Orthorhombic Mn3Ir2Pt3 from first principles

The starting structure is that of Ti3Pt5 (Ibam), with Ti replaced by Mn, and the Pt on one of its sites replaced by Ir.

Method
VASP relaxed the atoms and the lattice in PBE, with PBE PAW potentials (Mn_pv, Ir, Pt), a 520 eV cutoff, Gaussian smearing of 0.1 eV and 6×6×6 k-points along the computed cell's own vectors. The spins are collinear and spin–orbit coupling is left out, so no moment has an orbital part. An atom's moment is the part within a sphere round it, so the atoms' moments needn't add up to the cell's. In a test, such moments on V to Ni lay typically 0.2 to 0.4 μB from measured ordered moments. In a test, a search of spin orders like the one below ended with antiparallel spins for three in four known antiferromagnets, and with parallel ones for seven in eight ferromagnets.

Computing times, on virtual CPUs of a shared server
Method | k-points | Work | Runs | Total CPU time
PBE (VASP) | 6×6×6 | 1 cell of 16 atoms, relaxed | 9 | 13 h
A total includes any relaxation, mostly from another method's geometry, and further runs for band edges, spin states, other properties or references, whose cells and meshes can differ.

The PBE formation energy is against the pure elements, each relaxed by the same method, and has no fitted corrections. In a test on known compounds, such values lay typically 0.05 eV per atom from measured enthalpies, and over 0.18 in one case of ten. It doesn't show whether the crystal is stable against other compounds.

Results
Property | Method and value
Net spin moment of the 16-atom cell | PBE gives 7.43 μB
Formation energy | PBE gives −0.225 eV/atom
Volume | PBE gives 14.32 Å³ per atom

In PBE the state given has antiparallel spins that don't cancel, and no gap or one of under 0.1 eV. Its spins started with sizes of 4 μB on Mn. The crystal was first relaxed from a start with parallel spins, and two other patterns of signs were then tried at that geometry. The lower lay 146 meV per atom of Mn below the first state, so it was relaxed in its turn and is the one given. The first had parallel spins, with a net moment of 17.27 μB for this cell. An order that wasn't tried may lie lower. The relaxation kept the symmetry of the atoms and their starting spins. Any distortions of under 0.02 Å were then averaged out.

Structure
The crystal is orthorhombic (Ibam). Its 16-atom cell in extended XYZ format, in Å:
16
Lattice="-2.7046 5.4152 3.9103 2.7046 -5.4152 3.9103 2.7046 5.4152 -3.9103" pbc="T T T"
Mn 1.368 1.365 0
Mn 1.368 -1.365 3.91
Mn 1.337 4.05 3.91
Mn 1.337 6.78 0
Mn 0 0 1.955
Mn 0 0 5.865
Ir 1.283 1.262 3.91
Ir -1.421 4.154 3.91
Ir 1.421 4.154 0
Ir 4.126 1.262 0
Pt 0 2.651 1.955
Pt 2.705 2.764 -1.955
Pt 2.705 2.764 1.955
Pt 0 2.651 5.865
Pt 0 5.415 1.955
Pt 2.705 0 1.955

Spin moments in μB, in the same order of atoms:
PBE: 3.22 3.22 3.22 3.22 −3.04 −3.04 0.03 0.03 0.03 0.03 0.08 0.08 0.08 0.08 −0.02 −0.02